Crystal record: Bi4Se4I3Cl (Pm)

This crystal was modelled from BiSeI (Pnma) by replacing 25% of the I by Cl in an ordered pattern.

We optimised the atoms and lattice with plane-wave r2SCAN in VASP, keeping the symmetry. We then ran the hybrid HSE06@PBE (GPAW) on the result. For comparison we relaxed it with PBEsol (VASP).

Computing times, on virtual CPUs of a shared Intel Xeon server
Method | k-points | One run
r2SCAN (VASP) | 3×6×3 | not given
PBEsol (VASP) | 3×6×3 | not given
r2SCAN+SOC (VASP) | 3×6×3 | not given
HSE06@PBE (GPAW) | 2×4×2 | 3.3 min on 8 CPUs
One run is the wall time to compute the 12-atom cell from scratch, at fixed geometry with those k-points, plus any analysis of its bands, orbitals and charges, which differs between methods.

A machine-learned potential finds that this structure, once disturbed, distorts and gains at least 20 meV per atom. Spin-orbit coupling is left out of the properties listed below, though the crystal holds Bi and I. The formation energy's elemental references include the I2 molecule.

The crystal is monoclinic (Pm). Its primitive cell in POSCAR format:
Bi4Se4I3Cl
1.0
8.8237 0 0.1375
0 4.2128 0
0.1958 0 10.9998
Se Cl I Bi
4 1 3 4
Direct
0.1792 0.25 0.0313
0.3214 0.75 0.5538
0.6686 0.25 0.4673
0.8317 0.75 0.9575
0.4773 0.25 0.7946
0.0268 0.75 0.317
0.972 0.25 0.6781
0.5242 0.75 0.188
0.1197 0.75 0.8622
0.8906 0.25 0.1273
0.606 0.75 0.6404
0.3824 0.25 0.3824

Property | r2SCAN | HSE06@PBE | PBEsol
Band gap (eV) | 1.81 | 2.17 | 1.34
Formation energy (eV/atom) | −0.603 | n/a | −0.548
Volume per atom (Å³) | 34.06 | n/a | 31.29
Harmonic-mean electron mass (m_e) | 0.380 | n/a | 0.297

In r2SCAN the gap is nearly direct; the valence edge is mainly Se p and I p; the conduction edge is mainly Bi p. The machine-learned potential MACE-MPA-0 has no result, as it relaxes the crystal to another structure.